Relaxed structures: BiSbTe2

Biaxial strain was applied to BiSbTe2 in the (0001) plane. Positive strain is tensile. The atoms and the rest of the lattice relaxed, so that the only stress is the imposed one.

BiSbTe2 (P3m1), -1.2% biaxial strain in the (0001) plane, relaxed in PBE+D3(BJ) (VASP):
{"group": "P3m1", "cell": {"a": 4.308, "c": 23.892}, "sites": [["Bi", "1a", 0, 0, 0.127], ["Bi", "1b", "1/3", "2/3", 0.53], ["Bi", "1c", "2/3", "1/3", 0.7091], ["Sb", "1a", 0, 0, 0.8758], ["Sb", "1b", "1/3", "2/3", 0.2941], ["Sb", "1c", "2/3", "1/3", 0.461], ["Te", "1a", 0, 0, 0.3648], ["Te", "1a", 0, 0, 0.6335], ["Te", "1b", "1/3", "2/3", 0.0522], ["Te", "1b", "1/3", "2/3", 0.7936], ["Te", "1c", "2/3", "1/3", 0.2126], ["Te", "1c", "2/3", "1/3", 0.9462]]}

BiSbTe2 (P3m1), +1.2% biaxial strain in the (0001) plane, relaxed in PBE+D3(BJ) (VASP):
{"group": "P3m1", "cell": {"a": 4.413, "c": 23.274}, "sites": [["Bi", "1a", 0, 0, 0.1266], ["Bi", "1b", "1/3", "2/3", 0.5301], ["Bi", "1c", "2/3", "1/3", 0.7091], ["Sb", "1a", 0, 0, 0.8764], ["Sb", "1b", "1/3", "2/3", 0.2942], ["Sb", "1c", "2/3", "1/3", 0.4613], ["Te", "1a", 0, 0, 0.3645], ["Te", "1a", 0, 0, 0.6336], ["Te", "1b", "1/3", "2/3", 0.052], ["Te", "1b", "1/3", "2/3", 0.7936], ["Te", "1c", "2/3", "1/3", 0.2123], ["Te", "1c", "2/3", "1/3", 0.9464]]}

BiSbTe2 (P3m1), +2.4% biaxial strain in the (0001) plane, relaxed in PBE+D3(BJ) (VASP):
{"group": "P3m1", "cell": {"a": 4.465, "c": 22.97}, "sites": [["Bi", "1a", 0, 0, 0.1264], ["Bi", "1b", "1/3", "2/3", 0.5301], ["Bi", "1c", "2/3", "1/3", 0.7091], ["Sb", "1a", 0, 0, 0.8767], ["Sb", "1b", "1/3", "2/3", 0.2942], ["Sb", "1c", "2/3", "1/3", 0.4614], ["Te", "1a", 0, 0, 0.3642], ["Te", "1a", 0, 0, 0.6337], ["Te", "1b", "1/3", "2/3", 0.0519], ["Te", "1b", "1/3", "2/3", 0.7936], ["Te", "1c", "2/3", "1/3", 0.2121], ["Te", "1c", "2/3", "1/3", 0.9464]]}

BiSbTe2 (P3m1), +2.4% biaxial strain in the (0001) plane, other dimensions held, relaxed in PBE+D3(BJ) (VASP):
{"group": "P3m1", "cell": {"a": 4.465, "c": 23.583}, "sites": [["Bi", "1a", 0, 0, 0.1275], ["Bi", "1b", "1/3", "2/3", 0.5293], ["Bi", "1c", "2/3", "1/3", 0.7095], ["Sb", "1a", 0, 0, 0.8755], ["Sb", "1b", "1/3", "2/3", 0.2937], ["Sb", "1c", "2/3", "1/3", 0.4619], ["Te", "1a", 0, 0, 0.3628], ["Te", "1a", 0, 0, 0.6355], ["Te", "1b", "1/3", "2/3", 0.0544], ["Te", "1b", "1/3", "2/3", 0.7933], ["Te", "1c", "2/3", "1/3", 0.2125], ["Te", "1c", "2/3", "1/3", 0.9442]]}
